Crystal record: AuCo4Al5 (Cm)

This crystal was built from AuCu4Al5 (Cm; itself made from AlCu by substitution) by replacing Cu by Co.

The geometry is from PBEsol (VASP, 500 eV cutoff) under symmetry constraints. Single-point runs followed with SCAN (VASP). Values from the machine-learned potential PET-OMat-S follow a separate relaxation.

Computing times, on virtual CPUs of a shared Intel Xeon server
Method | k-points | One run
PBEsol (VASP) | 7×7×7 | 3.6 min on 6 CPUs
SCAN (VASP) | 7×7×7 | 28 min on 8 CPUs
PET-OMat-S | n/a | under 1 s on 1 CPU
One run is the wall time to compute the 10-atom cell from scratch, at fixed geometry with those k-points, plus any analysis of its bands, orbitals and charges, which differs between methods.

Bulk AuCo4Al5 was computed with parallel spins. At its relaxed geometry under PBEsol, one antiparallel start ends within 15 meV per magnetic atom, so the true order is left open.

data_AuCo4Al5
_symmetry_space_group_name_H-M 'Cm'
_symmetry_Int_Tables_number 8
_cell_length_a 11.848
_cell_length_b 3.983
_cell_length_c 6.688
_cell_angle_alpha 90
_cell_angle_beta 122.89
_cell_angle_gamma 90
loop_
_atom_site_label
_atom_site_fract_x
_atom_site_fract_y
_atom_site_fract_z
Al1 0.502 0 0.5334
Al2 0.1588 0 0.8677
Al3 0.8426 0 0.14
Al4 0.3733 0 0.7707
Al5 0.6278 0 0.2082
Co1 0.9976 0 0.9799
Co2 0.2645 0 0.2895
Co3 0.746 0 0.7276
Co4 0.887 0 0.5478
Au1 0.1003 0 0.435

Property | Method and value
Formation energy (eV/atom) | PBEsol gives −0.362, PET-OMat-S gives −0.343
Spin moment per atom (μB) | PBEsol gives 0.12, SCAN gives 0.38
Volume per atom (Å³) | PBEsol gives 13.25, PET-OMat-S gives 13.67
Bulk modulus (GPa) | PET-OMat-S gives 142

It has no band gap in PBEsol, and the states at the Fermi level are mainly Co d. The force field EAM disagrees on the volume per atom, giving 15.43 Å³.

At 0 K, PET-OMat-S finds no imaginary vibration in a supercell of 80 atoms.